Relaxed structures: CaSO4

Biaxial strain was applied to CaSO4 in the (001) plane. Positive strain is tensile. The atoms and the rest of the lattice relaxed, so that the only stress is the imposed one.

CaSO4 (Cmcm), relaxed in PBEsol (VASP):
{"group": "Cmcm", "cell": {"a": 6.994, "b": 6.183, "c": 7.003}, "sites": [["Ca", "4c", 0, 0.3508, 0.75], ["O", "8f", 0, 0.2978, 0.0808], ["O", "8g", 0.1709, 0.0108, 0.25], ["S", "4c", 0, 0.1532, 0.25]]}

CaSO4 (Cmcm), -0.8% biaxial strain in the (001) plane, relaxed in PBEsol (VASP):
{"group": "Cmcm", "cell": {"a": 6.938, "b": 6.134, "c": 7.021}, "sites": [["Ca", "4c", 0, 0.351, 0.75], ["O", "8f", 0, 0.297, 0.0809], ["O", "8g", 0.172, 0.0082, 0.25], ["S", "4c", 0, 0.1521, 0.25]]}

CaSO4 (Cmcm), -0.8% biaxial strain in the (001) plane, relaxed in r2SCAN (VASP):
{"group": "Cmcm", "cell": {"a": 6.934, "b": 6.154, "c": 7.014}, "sites": [["Ca", "4c", 0, 0.3512, 0.75], ["O", "8f", 0, 0.2945, 0.0815], ["O", "8g", 0.1712, 0.0095, 0.25], ["S", "4c", 0, 0.1515, 0.25]]}

CaSO4 (Cmcm), -1.6% biaxial strain in the (001) plane, relaxed in PBEsol (VASP):
{"group": "Cmcm", "cell": {"a": 6.882, "b": 6.084, "c": 7.039}, "sites": [["Ca", "4c", 0, 0.3514, 0.25], ["O", "8f", 0, 0.2963, 0.5811], ["O", "8g", 0.1731, 0.0058, 0.75], ["S", "4c", 0, 0.1511, 0.75]]}

CaSO4 (Cmcm), -1.6% biaxial strain in the (001) plane, relaxed in r2SCAN (VASP):
{"group": "Cmcm", "cell": {"a": 6.878, "b": 6.105, "c": 7.029}, "sites": [["Ca", "4c", 0, 0.3511, 0.25], ["O", "8f", 0, 0.2942, 0.5816], ["O", "8g", 0.1723, 0.0074, 0.75], ["S", "4c", 0, 0.1508, 0.75]]}

CaSO4 (Cmcm), -2.4% biaxial strain in the (001) plane, relaxed in PBEsol (VASP):
{"group": "Cmcm", "cell": {"a": 6.826, "b": 6.035, "c": 7.058}, "sites": [["Ca", "4c", 0, 0.3518, 0.25], ["O", "8f", 0, 0.2956, 0.5812], ["O", "8g", 0.1743, 0.0034, 0.75], ["S", "4c", 0, 0.1501, 0.75]]}

CaSO4 (Cmcm), -2.4% biaxial strain in the (001) plane, relaxed in r2SCAN (VASP):
{"group": "Cmcm", "cell": {"a": 6.822, "b": 6.055, "c": 7.045}, "sites": [["Ca", "4c", 0, 0.3513, 0.75], ["O", "8f", 0, 0.2936, 0.0817], ["O", "8g", 0.1734, 0.0052, 0.25], ["S", "4c", 0, 0.15, 0.25]]}

CaSO4 (Cmcm), -2.4% biaxial strain in the (001) plane, other dimensions held, relaxed in PBEsol (VASP):
{"group": "Cmcm", "cell": {"a": 6.826, "b": 6.035, "c": 7.003}, "sites": [["Ca", "4c", 0, 0.3528, 0.25], ["O", "8f", 0, 0.2948, 0.5802], ["O", "8g", 0.1743, 0.0026, 0.75], ["S", "4c", 0, 0.1489, 0.75]]}

CaSO4 (Cmcm), -2.4% biaxial strain in the (001) plane, other dimensions held, relaxed in r2SCAN (VASP):
{"group": "Cmcm", "cell": {"a": 6.822, "b": 6.055, "c": 7.0}, "sites": [["Ca", "4c", 0, 0.3526, 0.75], ["O", "8f", 0, 0.2925, 0.0809], ["O", "8g", 0.1735, 0.0041, 0.25], ["S", "4c", 0, 0.1487, 0.25]]}
